Relaxed structures: Mn2AuZn

In Mn2AuZn, every Au atom was replaced by Cu, Pd, Ag or Cd. Each began in the structure of Mn2AuZn, and the atoms and the lattice relaxed within its symmetry.

Mn2CuZn (P4/mmm), spin-polarized, not the ground state, unstable to distortion according to a learned potential, relaxed in PBE (GPAW):
{"group": "P4/mmm", "cell": {"a": 3.054, "c": 5.757}, "sites": [["Cu", "1c", 0.5, 0.5, 0], ["Mn", "2g", 0, 0, 0.2452], ["Zn", "1d", 0.5, 0.5, 0.5]]}

Mn2PdZn (P4/mmm), spin-polarized, not the ground state, unstable to distortion according to a learned potential, relaxed in PBE (GPAW) (doubtful):
{"group": "P4/mmm", "cell": {"a": 3.103, "c": 6.095}, "sites": [["Mn", "2g", 0, 0, 0.256], ["Pd", "1c", 0.5, 0.5, 0], ["Zn", "1d", 0.5, 0.5, 0.5]]}

Mn2AgZn (P4/mmm), spin-polarized, not the ground state, relaxed in PBE (GPAW):
{"group": "P4/mmm", "cell": {"a": 2.821, "c": 7.555}, "sites": [["Ag", "1c", 0.5, 0.5, 0], ["Mn", "2g", 0, 0, 0.2678], ["Zn", "1d", 0.5, 0.5, 0.5]]}

Mn2PdZn (P4/mmm), held on the lattice of Mn2AuZn, spin-polarized, relaxed in PBE (GPAW):
{"group": "P4/mmm", "cell": {"a": 3.174, "c": 6.121}, "sites": [["Mn", "2g", 0, 0, 0.2535], ["Pd", "1c", 0.5, 0.5, 0], ["Zn", "1d", 0.5, 0.5, 0.5]]}
